Relaxed structures: Pt4SSe7

One point defect at a time was put into Pt4SSe7: Se vacancy (site 4 of 7); Li interstitial; H interstitial. The perfect cell has 36 atoms. Its lattice was held, and the atoms relaxed.

Pt4SSe7 (P3m1), relaxed in r2SCAN+D3(BJ)-ATM:
{"group": "P3m1", "cell": {"a": 3.702, "c": 21.482}, "sites": [["Pt", "1a", 0, 0, 0.2474], ["Pt", "1a", 0, 0, 0.5017], ["Pt", "1a", 0, 0, 0.7559], ["Pt", "1a", 0, 0, 0.9932], ["S", "1c", "2/3", "1/3", 0.9386], ["Se", "1b", "1/3", "2/3", 0.0534], ["Se", "1b", "1/3", "2/3", 0.3086], ["Se", "1b", "1/3", "2/3", 0.5628], ["Se", "1b", "1/3", "2/3", 0.8169], ["Se", "1c", "2/3", "1/3", 0.1863], ["Se", "1c", "2/3", "1/3", 0.4405], ["Se", "1c", "2/3", "1/3", 0.6947]]}

A neutral Se vacancy (site 4 of 7) in Pt4SSe7 (P3m1), 36-atom cell, relaxed in r2SCAN+D3(BJ):
{"group": "P31m", "cell": {"a": 6.417, "c": 20.921}, "sites": [["Pt", "3c", 0, 0.329, 0.7544], ["Pt", "3c", 0, 0.3334, 0.2435], ["Pt", "3c", 0, 0.3339, 0.0022], ["Pt", "3c", 0, 0.3342, 0.5032], ["S", "3c", 0, 0.6671, 0.0581], ["Se", "1a", 0, 0, 0.1809], ["Se", "1a", 0, 0, 0.4412], ["Se", "1a", 0, 0, 0.9394], ["Se", "2b", "1/3", "2/3", 0.181], ["Se", "2b", "1/3", "2/3", 0.4403], ["Se", "2b", "1/3", "2/3", 0.6915], ["Se", "2b", "1/3", "2/3", 0.9409], ["Se", "3c", 0, 0.6667, 0.3062], ["Se", "3c", 0, 0.6694, 0.5662], ["Se", "3c", 0, 0.6747, 0.814]]}

A neutral Se vacancy (site 4 of 7) in Pt4SSe7 (P3m1), 36-atom cell, relaxed in rVV10:
{"group": "P31m", "cell": {"a": 6.585, "c": 20.516}, "sites": [["Pt", "3c", 0, 0.6654, 0.4988], ["Pt", "3c", 0, 0.6657, 0.9967], ["Pt", "3c", 0, 0.6664, 0.7548], ["Pt", "3c", 0, 0.6709, 0.2468], ["S", "3c", 0, 0.3318, 0.939], ["Se", "1a", 0, 0, 0.0623], ["Se", "1a", 0, 0, 0.5626], ["Se", "1a", 0, 0, 0.8197], ["Se", "2b", "1/3", "2/3", 0.06], ["Se", "2b", "1/3", "2/3", 0.3115], ["Se", "2b", "1/3", "2/3", 0.5637], ["Se", "2b", "1/3", "2/3", 0.8194], ["Se", "3c", 0, 0.3219, 0.1849], ["Se", "3c", 0, 0.3306, 0.4335], ["Se", "3c", 0, 0.3333, 0.69]]}

A neutral Se vacancy (site 4 of 7) in Pt4SSe7 (P3m1), 36-atom cell, relaxed in r2SCAN+D3(BJ)-ATM:
{"group": "P31m", "cell": {"a": 6.412, "c": 21.482}, "sites": [["Pt", "3c", 0, 0.3291, 0.7548], ["Pt", "3c", 0, 0.3334, 0.2429], ["Pt", "3c", 0, 0.3338, 0.0012], ["Pt", "3c", 0, 0.334, 0.5045], ["S", "3c", 0, 0.6669, 0.0559], ["Se", "1a", 0, 0, 0.1818], ["Se", "1a", 0, 0, 0.4438], ["Se", "1a", 0, 0, 0.9402], ["Se", "2b", "1/3", "2/3", 0.1819], ["Se", "2b", "1/3", "2/3", 0.443], ["Se", "2b", "1/3", "2/3", 0.6932], ["Se", "2b", "1/3", "2/3", 0.9413], ["Se", "3c", 0, 0.6667, 0.3043], ["Se", "3c", 0, 0.669, 0.5659], ["Se", "3c", 0, 0.6744, 0.813]]}

A neutral Li interstitial in Pt4SSe7 (P3m1), 36-atom cell, relaxed in r2SCAN+D3(BJ):
{"group": "P31m", "cell": {"a": 6.417, "c": 20.921}, "sites": [["Li", "1a", 0, 0, 0.8788], ["Pt", "1a", 0, 0, 0.0148], ["Pt", "1a", 0, 0, 0.2476], ["Pt", "1a", 0, 0, 0.4959], ["Pt", "1a", 0, 0, 0.7436], ["Pt", "2b", "1/3", "2/3", 0.015], ["Pt", "2b", "1/3", "2/3", 0.2477], ["Pt", "2b", "1/3", "2/3", 0.4958], ["Pt", "2b", "1/3", "2/3", 0.7434], ["S", "3c", 0, 0.3333, 0.0707], ["Se", "3c", 0, 0.3333, 0.3101], ["Se", "3c", 0, 0.3335, 0.5584], ["Se", "3c", 0, 0.3375, 0.8072], ["Se", "3c", 0, 0.6626, 0.9523], ["Se", "3c", 0, 0.6665, 0.1853], ["Se", "3c", 0, 0.6667, 0.681], ["Se", "3c", 0, 0.6667, 0.4333]]}

A neutral Li interstitial in Pt4SSe7 (P3m1), 36-atom cell, relaxed in rVV10:
{"group": "P31m", "cell": {"a": 6.585, "c": 20.516}, "sites": [["Li", "1a", 0, 0, 0.1217], ["Pt", "1a", 0, 0, 0.2552], ["Pt", "1a", 0, 0, 0.5037], ["Pt", "1a", 0, 0, 0.7518], ["Pt", "1a", 0, 0, 0.9874], ["Pt", "2b", "1/3", "2/3", 0.2555], ["Pt", "2b", "1/3", "2/3", 0.5038], ["Pt", "2b", "1/3", "2/3", 0.7518], ["Pt", "2b", "1/3", "2/3", 0.9869], ["S", "3c", 0, 0.6669, 0.9294], ["Se", "3c", 0, 0.3331, 0.3201], ["Se", "3c", 0, 0.3332, 0.5683], ["Se", "3c", 0, 0.3335, 0.8163], ["Se", "3c", 0, 0.3395, 0.0517], ["Se", "3c", 0, 0.6603, 0.1895], ["Se", "3c", 0, 0.6664, 0.4391], ["Se", "3c", 0, 0.6667, 0.6873]]}

A neutral Li interstitial in Pt4SSe7 (P3m1), 36-atom cell, relaxed in r2SCAN+D3(BJ)-ATM:
{"group": "P31m", "cell": {"a": 6.412, "c": 21.482}, "sites": [["Li", "1a", 0, 0, 0.879], ["Pt", "1a", 0, 0, 0.0148], ["Pt", "1a", 0, 0, 0.247], ["Pt", "1a", 0, 0, 0.496], ["Pt", "1a", 0, 0, 0.744], ["Pt", "2b", "1/3", "2/3", 0.0149], ["Pt", "2b", "1/3", "2/3", 0.2471], ["Pt", "2b", "1/3", "2/3", 0.4959], ["Pt", "2b", "1/3", "2/3", 0.744], ["S", "3c", 0, 0.3335, 0.0693], ["Se", "3c", 0, 0.3333, 0.3082], ["Se", "3c", 0, 0.3334, 0.5571], ["Se", "3c", 0, 0.3366, 0.8063], ["Se", "3c", 0, 0.6635, 0.9536], ["Se", "3c", 0, 0.6665, 0.6829], ["Se", "3c", 0, 0.6666, 0.1861], ["Se", "3c", 0, 0.6667, 0.4348]]}

A neutral H interstitial in Pt4SSe7 (P3m1), 36-atom cell, relaxed in r2SCAN+D3(BJ):
37
Lattice="0 -6.4172 0 -5.5575 -3.2086 0 0 0 -20.921" pbc="T T T"
S -1.727 -7.412 -19.779
H -4.62 -6.946 -19.783
S -3.577 -4.207 -19.779
S -0.301 -4.452 -19.514
Se -3.782 -8.592 -17.064
Se -0.069 -2.187 -17.064
Se -1.963 -5.411 -17.042
Pt -1.935 -3.257 -15.758
Pt -0.083 -0.048 -15.758
Pt -3.793 -6.468 -15.726
Se -3.782 -4.316 -14.446
Se -0.099 -4.336 -14.436
Se -1.924 -1.117 -14.446
Se -3.713 -8.558 -11.79
Se -1.862 -5.353 -11.79
Se -0.006 -2.145 -11.79
Pt -3.71 -6.42 -10.479
Pt -1.859 -3.212 -10.484
Pt -0.006 -0.004 -10.484
Se -3.708 -4.279 -9.177
Se -0.008 -4.283 -9.171
Se -1.855 -1.072 -9.177
Se -3.63 -8.506 -6.526
Se -5.477 -5.308 -6.526
Se -1.771 -5.3 -6.54
Pt -3.617 -6.367 -5.222
Pt -5.482 -3.167 -5.224
Pt -1.779 -3.164 -5.224
Se -5.488 -7.447 -3.905
Se -3.628 -4.231 -3.918
Se -1.774 -1.026 -3.918
Se -1.576 -5.188 -1.446
Se -3.569 -8.433 -1.262
Se -5.383 -5.292 -1.262
Pt -3.443 -6.266 -0.073
Pt -5.442 -3.148 -0.007
Pt -1.742 -3.139 -0.007

A neutral H interstitial in Pt4SSe7 (P3m1), 36-atom cell, relaxed in rVV10:
37
Lattice="0 -6.5851 0 -5.7028 -3.2925 0 0 0 -20.516" pbc="T T T"
Pt -5.603 -3.243 -20.489
Pt -1.808 -3.231 -20.489
H -4.764 -7.141 -19.372
S -1.796 -7.611 -19.33
S -3.688 -4.335 -19.33
S -0.307 -4.567 -19.064
Se -3.864 -8.811 -16.778
Se -1.998 -5.544 -16.756
Se -0.058 -2.234 -16.778
Pt -1.97 -3.331 -15.454
Pt -0.068 -0.04 -15.454
Pt -3.878 -6.629 -15.425
Se -3.864 -4.423 -14.126
Se -0.087 -4.441 -14.112
Se -1.961 -1.135 -14.126
Se -3.805 -8.779 -11.619
Se -1.903 -5.488 -11.622
Se -0.001 -2.199 -11.619
Pt -3.8 -6.584 -10.291
Pt -1.902 -3.292 -10.295
Pt 0 -0.002 -10.295
Se -1.898 -7.68 -8.97
Se -3.798 -4.389 -8.97
Se -0.004 -4.392 -8.962
Se -3.729 -8.728 -6.458
Se -5.622 -5.45 -6.458
Se -1.81 -5.435 -6.479
Pt -3.711 -6.533 -5.14
Pt -5.626 -3.253 -5.139
Pt -1.829 -3.246 -5.139
Se -5.635 -7.643 -3.798
Se -1.824 -7.637 -3.813
Se -3.724 -4.346 -3.813
Se -1.627 -5.329 -1.439
Se -3.683 -8.669 -1.251
Se -5.547 -5.44 -1.251
Pt -3.555 -6.443 -0.046

A neutral H interstitial in Pt4SSe7 (P3m1), 36-atom cell, relaxed in r2SCAN+D3(BJ)-ATM:
37
Lattice="0 -6.4116 0 -5.5526 -3.2058 0 0 0 -21.4818" pbc="T T T"
S -1.716 -7.401 -20.355
S -3.566 -4.197 -20.355
H -4.618 -6.941 -20.319
S -0.298 -4.447 -20.084
Se -3.783 -8.588 -17.487
Se -1.96 -5.406 -17.467
Se -0.074 -2.188 -17.487
Pt -1.937 -3.256 -16.175
Pt -0.087 -0.049 -16.175
Pt -3.792 -6.463 -16.147
Se -3.783 -4.315 -14.857
Se -1.927 -1.118 -14.857
Se -0.1 -4.332 -14.85
Se -3.709 -8.551 -12.066
Se -1.861 -5.349 -12.065
Se -0.006 -2.142 -12.066
Pt -1.857 -3.209 -10.754
Pt -0.006 -0.004 -10.754
Pt -3.707 -6.415 -10.749
Se -3.705 -4.276 -9.441
Se -0.008 -4.279 -9.437
Se -1.854 -1.071 -9.441
Se -3.63 -8.501 -6.67
Se -5.476 -5.304 -6.67
Se -1.776 -5.3 -6.679
Pt -3.62 -6.364 -5.357
Pt -5.481 -3.166 -5.361
Pt -1.781 -3.164 -5.361
Se -3.629 -4.229 -4.05
Se -1.775 -1.028 -4.05
Se -5.487 -7.442 -4.038
Se -1.573 -5.182 -1.465
Se -3.555 -8.42 -1.288
Se -5.368 -5.281 -1.288
Pt -3.432 -6.256 -0.092
Pt -5.429 -3.139 -0.027
Pt -1.732 -3.132 -0.027
